Na2Li3MnO4 (Aea2)

The starting structure is that of Li5CoO4 (Aea2), with Co replaced by Mn, and the Li on one of its sites replaced by Na.

Method
VASP relaxed the atoms and the lattice in PBE+U, with PBE PAW potentials (Li_sv, O, Na_pv, Mn_pv), a 520 eV cutoff, Gaussian smearing of 0.05 eV, U = 3.9 eV on Mn d and 5×3×3 k-points along the computed cell's own vectors. r2SCAN was run once at that geometry, with no U, from the same starting spins. The spins are collinear and spin–orbit coupling is left out, so no moment has an orbital part. An atom's moment is the part within a sphere round it, so the atoms' moments needn't add up to the cell's. In a test, such moments on V to Ni lay typically 0.2 to 0.4 μB from measured ordered moments. In a test, a search of spin orders like the one below ended with antiparallel spins for three in four known antiferromagnets, and with parallel ones for seven in eight ferromagnets.

Computing times, on virtual CPUs of a shared server
Method | k-points | Work | Runs | Total CPU time
PBE+U (VASP) | 5×3×3 | 1 cell of 20 atoms, relaxed | 3 | 15 min
r2SCAN (VASP) | 5×3×3 | 1 cell of 20 atoms, fixed geometry | 1 | 18 min
A total includes any relaxation, mostly from another method's geometry, and further runs for band edges, spin states, other properties or references, whose cells and meshes can differ.

The PBE+U formation energy is against the pure elements, each relaxed by the same method but with no U on Mn. It includes the fitted corrections of Wang et al. (2021) that the Materials Project uses: −0.687 eV for each O and −1.668 eV for each Mn. In a test on known compounds, such values lay typically 0.05 eV per atom from measured enthalpies, and over 0.18 in one case of ten. It doesn't show whether the crystal is stable against other compounds.

Structure
The crystal is orthorhombic, Aea2 (No. 41), with a = 4.930 Å, b = 9.290 Å, c = 10.408 Å. These and the sites are of the conventional cell, and the computed one has 20 atoms.

Element | Site | Position | Spin moment in PBE+U (μB) | Spin moment in r2SCAN (μB)
Li | 8b | 0.0537, 0.2865, 0.2498 | 0.00 | 0.00
Li | 4a | 0, 0, 0.5214 | 0.00 | 0.00
O | 8b | 0.2463, 0.1212, 0.1424 | 0.02 | 0.05
O | 8b | 0.3824, 0.3585, 0.3643 | 0.00 | 0.04
Na | 8b | 0.4432, 0.3093, 0.0006 | 0.00 | 0.00
Mn | 4a | 0, 0, 0.2481 | 3.77 | 3.58

Results
Net spin moment of the 20-atom cell: PBE+U gives 8.00 μB, r2SCAN gives 8.00 μB
Formation energy: PBE+U gives −1.862 eV/atom
Volume: PBE+U gives 11.92 Å³ per atom

In PBE+U the state given has parallel spins, and a gap at the computed k-points. Its spins started with sizes of 5 μB on Mn. The crystal was first relaxed from a start with parallel spins, and one other pattern of signs was then tried at that geometry. The first state is the one given. The other had antiparallel spins that cancel, and lay 4 meV per atom of Mn above it. So small a difference leaves the true order open. The relaxation kept the symmetry of the atoms and their starting spins. Any distortions of under 0.02 Å were then averaged out.